Trigonal TmMn3Pt8Si4 from first principles

The starting structure is that of ScFe3Co8Ga4 (R-3m), with Sc replaced by Tm, Fe replaced by Mn, Co replaced by Pt, and Ga replaced by Si.

Method
VASP relaxed the atoms and the lattice in PBE, with PBE PAW potentials (Si, Mn_pv, Tm_3, Pt), a 520 eV cutoff, Gaussian smearing of 0.1 eV and 7×7×7 k-points along the computed cell's own vectors. The spins are collinear and spin–orbit coupling is left out, so no moment has an orbital part. An atom's moment is the part within a sphere round it, so the atoms' moments needn't add up to the cell's. In a test, such moments on V to Ni lay typically 0.2 to 0.4 μB from measured ordered moments. In a test, a search of spin orders like the one below ended with antiparallel spins for three in four known antiferromagnets, and with parallel ones for seven in eight ferromagnets.

Computing times, on virtual CPUs of a shared server
Method | k-points | Work | Runs | Total CPU time
PBE (VASP) | 7×7×7 | 1 cell of 16 atoms, relaxed | 9 | 6 h
A total includes any relaxation, mostly from another method's geometry, and further runs for band edges, spin states, other properties or references, whose cells and meshes can differ.

A machine-learned potential finds that the relaxed structure, once disturbed, distorts and gains about 41 meV per atom or more. The 4f electrons of Tm are frozen in the core, as in Tm³⁺, so no computed moment includes theirs. By Hund's rules the free ion has 7 μB, from spin and orbit together, and a crystal's field can lower that. The PBE formation energy is against the pure elements, each relaxed by the same method, and has no fitted corrections. In a test on known compounds, such values lay typically 0.05 eV per atom from measured enthalpies, and over 0.18 in one case of ten. It doesn't show whether the crystal is stable against other compounds.

Structure
The crystal is trigonal (R3m). Its 16-atom cell in JSON:
{"lattice_angstrom": [[2.1693, 3.7574, 0.0], [-2.1693, 3.7574, 0.0], [0.0, -2.5049, 15.1714]], "species": ["Si", "Si", "Si", "Si", "Mn", "Mn", "Mn", "Tm", "Pt", "Pt", "Pt", "Pt", "Pt", "Pt", "Pt", "Pt"], "fractional": [[0.8732, 0.8732, 0.6195], [0.6201, 0.6201, 0.8602], [0.3804, 0.3804, 0.1413], [0.1267, 0.1267, 0.3801], [0.7591, 0.7591, 0.2774], [0.501, 0.501, 0.503], [0.2401, 0.2401, 0.7203], [0.9997, 0.9997, 0.9992], [0.1822, 0.1822, 0.5465], [0.9301, 0.9301, 0.7903], [0.7029, 0.7029, 0.1087], [0.4378, 0.4378, 0.3133], [0.5629, 0.5629, 0.6887], [0.2967, 0.2967, 0.89], [0.07, 0.07, 0.2101], [0.8171, 0.8171, 0.4513]]}

Spin moments in μB, without the 4f electrons of Tm, in the same order of atoms:
PBE: 0.01 0.00 −0.01 −0.02 3.57 3.62 −3.50 0.01 0.10 −0.08 0.03 0.06 −0.09 −0.02 0.06 0.10

Results
Property | Method and value
Net spin moment of the 16-atom cell, without the 4f electrons of Tm | PBE gives 4.03 μB
Formation energy | PBE gives −0.521 eV/atom
Volume | PBE gives 15.46 Å³ per atom

In PBE the state given has antiparallel spins that don't cancel, and no gap or one of under 0.1 eV. Its spins started with sizes of 4 μB on Mn. The crystal was first relaxed from a start with parallel spins, and two other patterns of signs were then tried at that geometry. The lower lay 7 meV per atom of Mn below the first state, so it was relaxed in its turn and is the one given. The first had parallel spins, with a net moment of 11.52 μB for this cell. So small a difference leaves the true order open. The relaxation kept the symmetry of the atoms and their starting spins. Any distortions of under 0.02 Å were then averaged out. The crystal started in the space group R-3m and ended in R3m. That change may belong to this one state at 0 K, and need not be seen in a sample.